Relaxed structures: CsPbF3

Superlattices of CsPbF3 and CsHgF3 were built with (001) interfaces. Each has n planes of Pb and then n of Hg, and n was varied. Indices refer to the conventional cell of the ordered crystal (Pm-3m). Each stands free: its atoms and lattice relaxed, so the two kinds of layer share one in-plane lattice. The two pure crystals are given unstrained, in the same structure.

Cs2HgPbF6 (P4/mmm), 2 + 2 superlattice, relaxed in PBE (VASP):
{"group": "P4/mmm", "cell": {"a": 4.813, "c": 19.009}, "sites": [["Cs", "1a", 0, 0, 0], ["Cs", "1b", 0, 0, 0.5], ["Cs", "2g", 0, 0, 0.2343], ["F", "1c", 0.5, 0.5, 0], ["F", "1d", 0.5, 0.5, 0.5], ["F", "2h", 0.5, 0.5, 0.2396], ["F", "4i", 0, 0.5, 0.1209], ["F", "4i", 0, 0.5, 0.3787], ["Hg", "2h", 0.5, 0.5, 0.1204], ["Pb", "2h", 0.5, 0.5, 0.3727]]}
